Relaxed structures: InGa2PBi2

A uniaxial stress strained InGa2PBi2 along [100]. Positive strain is tensile. Indices refer to the conventional cell of the ordered crystal (I-4m2). The atoms and the rest of the lattice relaxed, so that the only stress is the imposed one.

InGa2PBi2 (I-4m2), -1% uniaxial strain along [100], relaxed in PBEsol (VASP):
{"group": "Imm2", "cell": {"a": 4.275, "b": 4.334, "c": 18.885}, "sites": [["Bi", "2a", 0, 0, 0.0979], ["Bi", "2a", 0, 0, 0.4012], ["Ga", "2b", 0, 0.5, 0.3154], ["Ga", "2b", 0, 0.5, 0.6853], ["In", "2b", 0, 0.5, 0.0006], ["P", "2a", 0, 0, 0.7497]]}

InGa2PBi2 (I-4m2), +1% uniaxial strain along [100], relaxed in PBEsol (VASP):
{"group": "Imm2", "cell": {"a": 4.303, "b": 4.361, "c": 18.753}, "sites": [["Bi", "2b", 0, 0.5, 0.0979], ["Bi", "2b", 0, 0.5, 0.4011], ["Ga", "2a", 0, 0, 0.3154], ["Ga", "2a", 0, 0, 0.6853], ["In", "2a", 0, 0, 0.0006], ["P", "2b", 0, 0.5, 0.7497]]}

InGa2PBi2 (I-4m2), +2% uniaxial strain along [100], relaxed in PBEsol (VASP):
{"group": "Imm2", "cell": {"a": 4.292, "b": 4.404, "c": 18.676}, "sites": [["Bi", "2b", 0, 0.5, 0.0976], ["Bi", "2b", 0, 0.5, 0.4006], ["Ga", "2a", 0, 0, 0.3156], ["Ga", "2a", 0, 0, 0.6856], ["In", "2a", 0, 0, 0.0011], ["P", "2b", 0, 0.5, 0.7494]]}

InGa2PBi2 (I-4m2), +2% uniaxial strain along [100], other dimensions held, relaxed in PBEsol (VASP):
{"group": "Imm2", "cell": {"a": 4.318, "b": 4.404, "c": 18.819}, "sites": [["Bi", "2b", 0, 0.5, 0.0977], ["Bi", "2b", 0, 0.5, 0.401], ["Ga", "2a", 0, 0, 0.3156], ["Ga", "2a", 0, 0, 0.6853], ["In", "2a", 0, 0, 0.0009], ["P", "2b", 0, 0.5, 0.7495]]}
